Relaxed structures: Cd2Zn2S3Se

One point defect at a time was put into Cd2Zn2S3Se: S vacancy (site 1 of 3); S vacancy (site 3 of 3); Se interstitial. The perfect cell has 32 atoms. Its lattice was held, and the atoms relaxed.

Cd2Zn2S3Se (Pm), relaxed in r2SCAN (VASP):
{"group": "Pm", "cell": {"a": 6.968, "b": 4.026, "c": 7.015, "beta": 109.26}, "sites": [["Cd", "1a", 0.9969, 0, 0.9936], ["Cd", "1b", 0.5013, 0.5, 0.006], ["S", "1a", 0.3797, 0, 0.1466], ["S", "1a", 0.8701, 0, 0.6068], ["S", "1b", 0.8825, 0.5, 0.1447], ["Se", "1b", 0.3701, 0.5, 0.6103], ["Zn", "1a", 0.5082, 0, 0.4965], ["Zn", "1b", 0.9913, 0.5, 0.4955]]}

Cd2Zn2S3Se (Pm), relaxed in PBEsol (Quantum ESPRESSO):
{"group": "Pm", "cell": {"a": 6.918, "b": 3.995, "c": 6.96, "beta": 109.32}, "sites": [["Cd", "1a", 0.9978, 0, 0.995], ["Cd", "1b", 0.5018, 0.5, 0.0047], ["S", "1a", 0.3803, 0, 0.1451], ["S", "1a", 0.8702, 0, 0.6084], ["S", "1b", 0.8827, 0.5, 0.1447], ["Se", "1b", 0.369, 0.5, 0.6091], ["Zn", "1a", 0.5086, 0, 0.4962], ["Zn", "1b", 0.9896, 0.5, 0.4969]]}

A neutral S vacancy (site 1 of 3) in Cd2Zn2S3Se (Pm), 32-atom cell, relaxed in r2SCAN (VASP):
31
Lattice="4.6494 0 6.6254 -6.9679 8.051 -0.0044 -6.9679 -8.051 -0.0044" pbc="T T T"
Cd -3.404 -2.081 0.075
Cd -10.777 -1.535 0.085
Cd -13.323 0 0.117
Cd -10.777 1.535 0.085
Cd -3.404 2.081 0.075
S -7.978 -6.138 0.903
S -4.636 -4.145 0.893
S -8.329 -1.97 0.882
S -4.636 0 0.888
S -8.329 1.97 0.882
S -4.636 4.145 0.893
S -7.978 6.138 0.903
Zn -4.552 -3.997 3.223
Zn -8.194 -2.031 3.212
Zn -1.232 -1.98 3.233
Zn -4.636 0 3.22
Zn -8.194 2.031 3.212
Zn -1.232 1.98 3.233
Zn -4.552 3.997 3.223
Zn 2.461 0 3.851
Se -5.785 -6.026 4.026
S -2.304 -3.991 3.995
Se -5.836 -2.017 4.023
S -2.345 0 3.995
Se -5.836 2.017 4.023
S -2.304 3.991 3.995
Se -5.785 6.026 4.026
S -9.213 0 4.069
Cd -2.373 -3.961 6.599
Cd -2.352 0 6.591
Cd -2.373 3.961 6.599

A neutral S vacancy (site 1 of 3) in Cd2Zn2S3Se (Pm), 32-atom cell, relaxed in PBEsol (Quantum ESPRESSO):
31
Lattice="4.6137 0 6.5694 -6.9178 7.9894 -0.002 -6.9178 -7.9894 -0.002" pbc="T T T"
Cd -3.38 -2.06 0.066
Cd -10.707 -1.518 0.098
Cd -13.232 0 0.115
Cd -10.707 1.518 0.098
Cd -3.38 2.06 0.066
S -7.919 -6.095 0.89
S -4.603 -4.111 0.879
S -8.278 -1.956 0.874
S -4.604 0 0.884
S -8.278 1.956 0.874
S -4.603 4.111 0.879
S -7.919 6.095 0.89
Zn -4.517 -3.956 3.198
Zn -8.132 -2.016 3.192
Zn -1.225 -1.96 3.207
Zn -4.596 0 3.207
Zn -8.132 2.016 3.192
Zn -1.225 1.96 3.207
Zn -4.517 3.956 3.198
Zn 2.449 0 3.797
Se -5.746 -5.973 3.988
S -2.286 -3.959 3.966
Se -5.795 -1.999 4.005
S -9.133 0 4.046
S -2.328 0 3.974
Se -5.795 1.999 4.005
S -2.286 3.959 3.966
Se -5.746 5.973 3.988
Cd -2.362 -3.93 6.546
Cd -2.34 0 6.549
Cd -2.362 3.93 6.546

A neutral S vacancy (site 3 of 3) in Cd2Zn2S3Se (Pm), 32-atom cell, relaxed in r2SCAN (VASP):
31
Lattice="4.6494 0 6.6254 -6.9679 8.051 -0.0044 -6.9679 -8.051 -0.0044" pbc="T T T"
Cd -10.493 -2.075 0.028
Cd -3.525 -1.95 0.033
Cd -7.268 0.46 0
Cd -3.494 2.013 0.027
Cd -7.268 3.566 0
Cd -6.876 -3.952 0.058
Cd -9.804 2.013 0.125
Cd -6.876 7.978 0.058
S -4.471 -4.141 0.904
S -8.106 -1.886 0.9
S -4.839 0.041 0.877
S -11.439 0.116 0.9
S -1.13 2.013 0.906
S -4.839 3.984 0.877
S -8.106 5.911 0.9
Zn -4.58 -4.059 3.229
Zn -8.179 -2.044 3.236
Zn -1.211 -1.981 3.24
Zn -11.548 0.033 3.225
Zn -4.614 -0.018 3.194
Zn -1.279 2.013 3.243
Zn -4.614 4.043 3.194
Zn -8.181 2.013 3.845
Se -5.838 -6.038 4.006
Se -5.805 -2.045 4
S -2.368 0.006 3.982
S -2.368 4.02 3.982
Se -5.805 6.071 4
S -2.311 -4.014 4.061
S -9.279 -0.012 4.057
Se -5.785 2.013 4.064

A neutral S vacancy (site 3 of 3) in Cd2Zn2S3Se (Pm), 32-atom cell, relaxed in PBEsol (Quantum ESPRESSO):
31
Lattice="4.6137 0 6.5694 -6.9178 7.9894 -0.002 -6.9178 -7.9894 -0.002" pbc="T T T"
Cd -10.418 -2.062 0.035
Cd -3.501 -1.933 0.037
Cd -7.219 0.459 0.001
Cd -3.473 1.997 0.031
Cd -7.219 3.536 0.001
Cd -6.824 -3.923 0.055
Cd -9.73 1.997 0.131
Cd -6.824 7.918 0.055
S -4.435 -4.113 0.892
S -8.046 -1.871 0.89
S -4.812 0.042 0.869
S -11.353 0.118 0.89
S -1.122 1.997 0.889
S -4.812 3.953 0.869
S -8.046 5.866 0.89
Zn -4.544 -4.028 3.205
Zn -8.124 -2.035 3.215
Zn -1.206 -1.959 3.217
Zn -11.461 0.033 3.203
Zn -4.581 -0.012 3.174
Zn -1.266 1.997 3.211
Zn -4.581 4.007 3.174
Zn -8.127 1.997 3.809
Se -5.798 -5.992 3.977
S -2.297 -3.974 4.03
Se -5.764 -2.029 3.971
S -9.215 -0.021 4.028
S -2.352 0.011 3.956
Se -5.74 1.997 4.045
S -2.352 3.984 3.956
Se -5.764 6.024 3.971

A neutral Se interstitial in Cd2Zn2S3Se (Pm), 32-atom cell, relaxed in r2SCAN (VASP):
33
Lattice="4.6494 0 6.6254 -6.9679 8.051 -0.0044 -6.9679 -8.051 -0.0044" pbc="T T T"
Cd -3.496 -1.938 0
Cd -6.851 4.153 0.312
S -8.055 -1.837 0.817
S -8.089 -6 0.852
S -4.627 -3.966 0.922
S -11.61 0.058 0.882
S -4.617 0.121 0.884
S -1.187 -1.905 0.978
S -8.136 2.102 0.973
S -4.46 4.104 1.052
Zn -8.035 -1.498 3.053
Zn -1.212 1.783 3.129
Zn -4.607 -3.958 3.233
Zn -11.593 0.034 3.188
Zn -4.472 0.148 3.186
Zn -1.227 -2.079 3.287
Zn -8.317 2.102 3.267
Zn -4.732 3.996 3.306
Se -5.823 -6.017 3.928
S -2.366 -3.989 4.04
Se -5.634 -1.83 3.951
S -2.269 -0.122 3.972
S -9.373 0.16 3.964
Se -5.955 1.978 3.982
Se -5.806 6.063 4.005
S -2.82 3.134 4.245
Se -1.171 4.642 4.454
Cd -9.258 0.016 6.5
Cd -2.271 0.201 6.482
Cd 1.2 2.11 6.538
Cd -2.3 -3.938 6.61
Cd -5.766 -1.923 6.57
Cd -5.776 2.083 6.581

A neutral Se interstitial in Cd2Zn2S3Se (Pm), 32-atom cell, relaxed in PBEsol (Quantum ESPRESSO):
33
Lattice="4.6137 0 6.5694 -6.9178 7.9894 -0.002 -6.9178 -7.9894 -0.002" pbc="T T T"
Cd -6.804 4.131 0.275
S -8.039 -5.946 0.844
S -8.004 -1.818 0.8
S -4.594 -3.937 0.915
S -11.523 0.062 0.879
S -4.589 0.112 0.879
S -1.179 -1.888 0.956
S -8.066 2.093 0.969
S -4.435 4.07 1.031
Zn -8.009 -1.481 3.024
Zn -1.224 1.778 3.107
Zn -4.569 -3.935 3.214
Zn -11.515 0.04 3.175
Zn -4.44 0.151 3.171
Zn -1.217 -2.072 3.254
Zn -8.244 2.086 3.25
Zn -4.685 3.966 3.275
Se -5.796 -5.968 3.897
Se -5.608 -1.828 3.919
S -2.256 -0.128 3.943
S -2.348 -3.962 4.016
S -9.312 0.164 3.95
Se -5.902 1.963 3.963
Se -5.767 6.016 3.969
S -2.811 3.097 4.25
Se -1.095 4.587 4.39
Cd -2.259 0.204 6.429
Cd -5.736 -1.908 6.516
Cd -9.191 0.027 6.462
Cd -5.726 2.069 6.541
Cd 1.182 2.086 6.484
Cd -2.286 -3.903 6.562
Cd 1.141 -1.926 6.565
